Relaxed structures: HgZn2SSe2

Films of HgZn2SSe2 with (010) faces were cut to different thicknesses. Each has the bulk's composition, and bare surfaces. Indices refer to the conventional cell of the ordered crystal (Imm2). On the tetragonal axes of the simpler crystal in which S and Se aren't told apart, (010) is of the type {100}. The in-plane lattice was held at the bulk's, and all atoms relaxed.

HgZn2SSe2 (Imm2), relaxed in HSE06:
{"group": "Imm2", "cell": {"a": 4.051, "b": 4.08, "c": 17.42}, "sites": [["Hg", "2a", 0, 0, 0.9943], ["S", "2b", 0, 0.5, 0.9056], ["Se", "2b", 0, 0.5, 0.253], ["Se", "2b", 0, 0.5, 0.5919], ["Zn", "2a", 0, 0, 0.3335], ["Zn", "2a", 0, 0, 0.6717]]}

The (010) surface of HgZn2SSe2 (Imm2), 4.0 Å film, relaxed in HSE06:
12
Lattice="17.4296 0 0 0 4.0475 0 0 0 15.0168" pbc="T T F"
Se 7.204 0 5.869
Se 13.448 0 6.39
S 1.757 0 6.751
Hg 8.501 2.024 6.825
Zn 2.709 2.024 7.375
Zn 14.313 2.024 7.386
Zn 5.598 0 7.631
Zn 11.423 0 7.642
Hg 17.216 0 8.191
S 10.472 2.024 8.266
Se 4.733 2.024 8.627
Se 15.919 2.024 9.148

The (010) surface of HgZn2SSe2 (Imm2), 4.0 Å film, relaxed in PBEsol:
12
Lattice="17.2612 0 0 0 4.0019 0 0 0 15.0168" pbc="T T F"
Se 7.213 0 5.978
S 1.753 0 6.503
Se 13.221 0 6.456
Hg 8.472 2.001 7.016
Zn 2.667 2.001 7.19
Zn 14.142 2.001 7.401
Zn 5.512 0 7.616
Zn 11.297 0 7.827
Hg 17.102 0 8
S 10.384 2.001 8.514
Se 4.591 2.001 8.561
Se 15.844 2.001 9.038

The (010) surface of HgZn2SSe2 (Imm2), 4.0 Å film, relaxed in r2SCAN:
12
Lattice="17.4152 0 0 0 4.0237 0 0 0 15.0168" pbc="T T F"
Se 7.182 0 5.885
Se 13.428 0 6.39
S 1.779 0 6.722
Hg 8.5 2.012 6.869
Zn 2.713 2.012 7.367
Zn 14.29 2.012 7.385
Zn 5.582 0 7.632
Zn 11.421 0 7.65
Hg 17.208 0 8.148
S 10.487 2.012 8.295
Se 4.72 2.012 8.626
Se 15.89 2.012 9.132

The (010) surface of HgZn2SSe2 (Imm2), 6.1 Å film, relaxed in HSE06:
18
Lattice="17.4296 0 0 0 4.0475 0 0 0 17.0337" pbc="T T F"
S 1.704 0 6.344
Se 7.11 0 6.327
Se 13.044 0 6.359
Zn 2.698 2.024 6.84
Hg 8.579 2.024 6.898
Zn 14.213 2.024 6.892
Hg 0.349 0 8.517
Zn 5.94 0 8.517
Zn 11.821 0 8.517
Se 4.467 2.024 8.517
S 10.505 2.024 8.517
Se 16.018 2.024 8.517
Hg 8.579 2.024 10.135
Zn 14.213 2.024 10.141
Zn 2.698 2.024 10.194
S 1.704 0 10.69
Se 7.11 0 10.707
Se 13.044 0 10.675

The (010) surface of HgZn2SSe2 (Imm2), 6.1 Å film, relaxed in PBEsol:
18
Lattice="17.2612 0 0 0 4.0019 0 0 0 17.0337" pbc="T T F"
S 1.688 0 6.332
Se 7.011 0 6.337
Se 12.912 0 6.369
Zn 2.658 2.001 6.88
Hg 8.491 2.001 6.947
Zn 14.065 2.001 6.946
Hg 0.391 0 8.517
Zn 5.89 0 8.517
Zn 11.73 0 8.517
Se 4.43 2.001 8.517
S 10.435 2.001 8.517
Se 15.881 2.001 8.517
Hg 8.491 2.001 10.086
Zn 14.065 2.001 10.087
Zn 2.658 2.001 10.153
S 1.688 0 10.702
Se 7.011 0 10.697
Se 12.912 0 10.665

The (010) surface of HgZn2SSe2 (Imm2), 6.1 Å film, relaxed in r2SCAN:
18
Lattice="17.4152 0 0 0 4.0237 0 0 0 17.0337" pbc="T T F"
S 1.719 0 6.325
Se 7.07 0 6.335
Se 13.038 0 6.369
Zn 2.692 2.012 6.856
Hg 8.568 2.012 6.925
Zn 14.193 2.012 6.926
Hg 0.384 0 8.517
Zn 5.924 0 8.517
Zn 11.826 0 8.517
Se 4.455 2.012 8.517
S 10.523 2.012 8.517
Se 16.005 2.012 8.517
Hg 8.568 2.012 10.109
Zn 14.193 2.012 10.108
Zn 2.692 2.012 10.177
S 1.719 0 10.708
Se 7.07 0 10.698
Se 13.038 0 10.665

The (010) surface of HgZn2SSe2 (Imm2), 8.1 Å film, relaxed in HSE06:
24
Lattice="17.4296 0 0 0 4.0475 0 0 0 19.0505" pbc="T T F"
S 1.765 0 6.251
Se 7.178 0 6.26
Se 13.012 0 6.355
Zn 2.702 2.024 6.886
Zn 14.113 2.024 7.02
Hg 8.556 2.024 7.079
Hg 0.158 0 8.148
Zn 5.858 0 8.289
Zn 11.691 0 8.414
Se 4.441 2.024 8.55
Se 15.941 2.024 8.599
S 10.448 2.024 8.654
S 1.733 0 10.397
Se 7.227 0 10.451
Se 13.156 0 10.501
Zn 2.977 2.024 10.636
Zn 14.573 2.024 10.762
Hg 8.873 2.024 10.902
Zn 5.398 0 12.031
Hg 17.271 0 11.971
Zn 11.417 0 12.165
Se 4.297 2.024 12.695
S 10.479 2.024 12.8
Se 15.893 2.024 12.791

The (010) surface of HgZn2SSe2 (Imm2), 8.1 Å film, relaxed in PBEsol:
24
Lattice="17.2612 0 0 0 4.0019 0 0 0 19.0505" pbc="T T F"
S 1.746 0 6.265
Se 7.072 0 6.275
Se 12.892 0 6.368
Zn 2.653 2.001 6.938
Hg 8.454 2.001 7.129
Zn 13.973 2.001 7.075
Hg 0.194 0 8.198
Zn 5.799 0 8.307
Zn 11.6 0 8.416
Se 4.395 2.001 8.574
Se 15.788 2.001 8.631
S 10.37 2.001 8.651
S 1.739 0 10.4
Se 7.158 0 10.419
Se 13.025 0 10.477
Zn 2.97 2.001 10.635
Zn 14.43 2.001 10.744
Hg 8.824 2.001 10.852
Hg 17.084 0 11.921
Zn 5.342 0 11.975
Zn 11.284 0 12.112
Se 4.261 2.001 12.682
S 10.377 2.001 12.786
Se 15.703 2.001 12.775

The (010) surface of HgZn2SSe2 (Imm2), 8.1 Å film, relaxed in r2SCAN:
24
Lattice="17.4152 0 0 0 4.0237 0 0 0 19.0505" pbc="T T F"
S 1.79 0 6.247
Se 7.132 0 6.265
Se 13.015 0 6.368
Zn 2.7 2.012 6.913
Hg 8.533 2.012 7.114
Zn 14.098 2.012 7.057
Hg 0.174 0 8.143
Zn 5.841 0 8.292
Zn 11.69 0 8.409
Se 4.432 2.012 8.565
Se 15.921 2.012 8.62
S 10.459 2.012 8.651
S 1.751 0 10.4
Se 7.213 0 10.43
Se 13.139 0 10.486
Zn 2.983 2.012 10.641
Zn 14.548 2.012 10.758
Hg 8.882 2.012 10.908
Hg 17.241 0 11.936
Zn 5.39 0 11.994
Zn 11.408 0 12.137
Se 4.307 2.012 12.682
S 10.497 2.012 12.804
Se 15.839 2.012 12.785
